Relaxed structures: Zr2Ni4GaSb

Films of Zr2Ni4GaSb with (10-10) faces were cut to different thicknesses. Each has the bulk's composition, and bare surfaces. Indices refer to the conventional cell of the ordered crystal (P-3m1). The in-plane lattice was held at the bulk's, and all atoms relaxed.

The (10-10) surface of Zr2Ni4GaSb (P-3m1), 3.6 Å film, relaxed in r2SCAN:
8
Lattice="4.134 0 0 0 8.1723 0 0 0 15.3792" pbc="T T F"
Ni 0 3.12 6.48
Ni 0 0.729 6.581
Zr 0 6.167 6.815
Ga 2.067 0 7.69
Sb 2.067 4.086 7.69
Zr 0 2.005 8.564
Ni 0 7.443 8.798
Ni 0 5.052 8.899

The (10-10) surface of Zr2Ni4GaSb (P-3m1), 3.6 Å film, relaxed in PBEsol:
8
Lattice="4.1208 0 0 0 8.0836 0 0 0 15.3792" pbc="T T F"
Ni 0 3.098 6.462
Ni 0 0.71 6.574
Zr 0 6.084 6.824
Ga 2.06 0 7.69
Sb 2.06 4.042 7.69
Zr 0 2 8.556
Ni 0 7.373 8.806
Ni 0 4.986 8.917

The (10-10) surface of Zr2Ni4GaSb (P-3m1), 7.1 Å film, relaxed in r2SCAN:
16
Lattice="4.134 0 0 0 8.1723 0 0 0 18.9481" pbc="T T F"
Ni 0 3.011 6.637
Ni 0 0.672 6.742
Zr 0 6.212 6.878
Sb 2.067 4.088 7.358
Ga 2.067 8.158 7.603
Zr 0 2.026 8.975
Ni 0 4.793 8.997
Ni 0 7.508 8.955
Ni 2.067 0.664 9.994
Ni 2.067 3.379 9.951
Zr 2.067 6.146 9.973
Ga 0 0.015 11.346
Sb 0 4.084 11.59
Zr 2.067 1.961 12.07
Ni 2.067 7.5 12.206
Ni 2.067 5.162 12.311

The (10-10) surface of Zr2Ni4GaSb (P-3m1), 7.1 Å film, relaxed in PBEsol:
16
Lattice="4.1208 0 0 0 8.0836 0 0 0 18.9481" pbc="T T F"
Ni 0 2.99 6.634
Ni 0 0.66 6.746
Zr 0 6.131 6.882
Sb 2.06 4.044 7.38
Ga 2.06 8.072 7.612
Zr 0 2.005 8.968
Ni 0 4.74 9.004
Ni 0 7.42 8.957
Ni 2.06 3.343 9.944
Ni 2.06 0.664 9.991
Zr 2.06 6.079 9.98
Ga 0 0.011 11.336
Sb 0 4.04 11.568
Zr 2.06 1.952 12.066
Ni 2.06 7.423 12.202
Ni 2.06 5.094 12.314

The (10-10) surface of Zr2Ni4GaSb (P-3m1), 10.7 Å film, relaxed in r2SCAN:
24
Lattice="4.134 0 0 0 8.1723 0 0 0 22.517" pbc="T T F"
Ni 0 3.016 6.608
Ni 0 0.668 6.729
Zr 0 6.229 6.778
Sb 2.067 4.097 7.38
Ga 2.067 8.162 7.662
Zr 0 1.99 8.924
Ni 0 4.878 8.866
Ni 0 7.474 8.923
Ni 2.067 3.332 9.943
Ni 2.067 0.64 10.08
Zr 2.067 6.157 10.082
Ga 0 0 11.258
Sb 0 4.086 11.258
Zr 2.067 2.016 12.435
Ni 2.067 7.533 12.437
Ni 2.067 4.84 12.574
Ni 0 0.698 13.594
Zr 0 6.182 13.593
Ni 0 3.295 13.651
Ga 2.067 0.01 14.855
Sb 2.067 4.076 15.137
Zr 0 1.943 15.739
Ni 0 7.504 15.788
Ni 0 5.156 15.909

The (10-10) surface of Zr2Ni4GaSb (P-3m1), 10.7 Å film, relaxed in PBEsol:
24
Lattice="4.1208 0 0 0 8.0836 0 0 0 22.517" pbc="T T F"
Ni 0 3.002 6.617
Ni 0 0.663 6.736
Zr 0 6.154 6.784
Sb 2.06 4.057 7.408
Ga 2.06 8.074 7.673
Zr 0 1.972 8.927
Ni 0 4.818 8.877
Ni 0 7.388 8.93
Ni 2.06 3.299 9.946
Ni 2.06 0.641 10.083
Zr 2.06 6.091 10.084
Ga 0 0 11.258
Sb 0 4.042 11.258
Zr 2.06 1.993 12.433
Ni 2.06 7.442 12.434
Ni 2.06 4.785 12.571
Ni 0 0.696 13.587
Ni 0 3.266 13.64
Zr 0 6.112 13.59
Ga 2.06 0.009 14.844
Sb 2.06 4.026 15.109
Zr 0 1.93 15.733
Ni 0 7.42 15.781
Ni 0 5.081 15.9
